Relaxed structures: TeSe5

The amount of Sb in TeSe5 was varied, by putting it in place of one Se atom (site 1 of 5) in cells of 30, 12 and 6 atoms. In each cell the atoms and the lattice relaxed.

Sb substituting for Se (site 1 of 5) in TeSe5 (P1), 4% Sb, relaxed in PBEsol (VASP):
30
Lattice="7.0316 -0.0309 -5.1946 -7.116 -0.1136 -5.319 3.5982 10.2335 0.1828" pbc="T T T"
Te -1.028 0.396 -8.756
Te 2.435 2.565 -8.674
Se 2.688 6.568 -8.66
Se 0.915 0.376 -6.996
Se -2.697 2.509 -7.012
Se 0.823 4.493 -7.012
Se 4.421 2.538 -6.897
Se 4.425 6.556 -6.938
Se 1.013 8.591 -6.867
Se -3.554 0.954 -5.32
Se -3.553 5.016 -5.154
Se 3.551 5.013 -5.239
Se -3.5 9.04 -5.218
Se 3.453 0.963 -5.11
Se -0.125 2.654 -5.061
Se 7.068 2.99 -5.098
Se 0.032 7.087 -5.114
Se 7.125 7.069 -5.085
Se 3.565 9.046 -5.079
Sb -1.123 0.554 -3.499
Se 2.652 2.531 -3.411
Te -0.973 4.524 -3.424
Se 6.254 4.585 -3.371
Te 2.594 6.655 -3.401
Se -0.808 8.667 -3.416
Te 6.131 8.705 -3.329
Se 0.883 0.54 -1.715
Se 0.992 4.564 -1.671
Se 4.562 6.631 -1.651
Se 0.928 8.796 -1.707

Sb substituting for Se (site 1 of 5) in TeSe5 (P1), 10% Sb, relaxed in PBEsol (VASP):
12
Lattice="3.5828 -1.9928 5.3223 0.0763 4.2055 5.356 -6.9862 -4.1162 -0.1778" pbc="T T T"
Te -4.495 -1.394 1.668
Te -0.914 0.493 1.77
Se -2.5 -1.421 3.471
Se 1.021 0.521 3.591
Se -3.409 -2.984 5.248
Se -3.469 1.111 5.177
Se 0.116 -1.069 5.263
Se 0.142 2.866 5.557
Se -4.252 -1.387 6.958
Sb -0.926 0.717 7.037
Se -2.407 -1.23 8.545
Se 1.117 0.61 8.841

Sb substituting for Se (site 1 of 5) in TeSe5 (P1), 20% Sb, relaxed in PBEsol (VASP):
6
Lattice="-3.3641 -2.1177 -0.1787 -0.2012 4.1178 -5.3381 3.1031 -2.1462 -5.2663" pbc="T T T"
Se 0.64 0.413 -7.106
Se -0.066 -1.276 -5.432
Se -0.201 2.779 -5.145
Sb -1.265 0.643 -3.636
Te 2.069 -1.431 -3.511
Se -2.332 -1.494 -2.128
